Orthorhombic Cr2NiAu3Pd2 from first principles

This crystal was built from CrPt2Pd (P4/mmm) by replacing Pt by Au, then replacing 25% of the Au by Ni in an ordered pattern.

PBEsol: plane-wave DFT, gave the structure
SevenNet-0: machine-learned potential, relaxed for itself
r2SCAN: meta-GGA DFT, relaxed for itself

Computing times, on virtual CPUs of a shared AMD EPYC server
Method | k-points | One run
PBEsol | 9×9×9 | 2 min on 1 CPU
r2SCAN | 9×9×9 | 89 s on 2 CPUs
SevenNet-0 | n/a | under 1 s on 1 CPU
PBEsol+DMFT (w2dynamics) | 8×8×8 | not given
One run is the wall time to compute the 8-atom cell from scratch, at fixed geometry with those k-points, plus any analysis of its bands, orbitals and charges, which differs between methods. DMFT's k-points and times are for primitive cells, which can have fewer atoms, and one run covers its bands and all the iterations of its loop.

The density of states is a broadened average over interpolated bands, and can be 20% or more from the value at the Fermi level itself. Bulk Cr2NiAu3Pd2 was computed with parallel spins. At its relaxed geometry under PBEsol, the lower of two antiparallel starts ends about 50 meV per magnetic atom higher, and no other order was tried.

data_Cr2NiAu3Pd2
_symmetry_space_group_name_H-M 'Fmmm'
_symmetry_Int_Tables_number 69
_cell_length_a 7.736
_cell_length_b 7.738
_cell_length_c 7.892
_cell_angle_alpha 90
_cell_angle_beta 90
_cell_angle_gamma 90
loop_
_atom_site_label
_atom_site_fract_x
_atom_site_fract_y
_atom_site_fract_z
Cr1 0.25 0 0.25
Pd1 0 0.25 0.25
Ni1 0 0 0.5
Au1 0 0 0
Au2 0.25 0.25 0

At 0 K, PBEsol finds no imaginary vibration at the zone centre, though SevenNet-0 finds it unstable, with imaginary vibration at the zone centre (down to 71i cm⁻¹). In PBEsol it is unstable against its elements.

Property | Method and value
Formation energy (eV/atom) | PBEsol gives 0.051, SevenNet-0 gives 0.028, r2SCAN gives −0.069
Spin moment per atom (μB) | PBEsol gives 0.91, r2SCAN gives 0.95
Volume per atom (Å³) | PBEsol gives 14.76, SevenNet-0 gives 15.71, r2SCAN gives 15.32
Bulk modulus (GPa) | PBEsol gives 178, SevenNet-0 gives 147, r2SCAN gives 153
Density of states within 0.4 eV of E_F (states/eV per atom) | PBEsol gives 0.86, r2SCAN gives 0.76

It has no band gap in PBEsol, and the states at the Fermi level are mainly Cr d and Ni d. Dynamical mean-field theory (PBEsol+DMFT in w2dynamics; U = 4.5 eV and J = 0.7 eV on Cr d; U = 8.5 eV and J = 0.93 eV on Ni d; U = 5.1 eV and J = 0.7 eV on Pd d) describes the paramagnet at 600 K. Such results depend on U and J. The paramagnet is a bad metal, in which d electrons of Cr scatter too strongly to form quasiparticles, so it has no mass enhancement. It has unscreened d moments of up to 4.3 μB.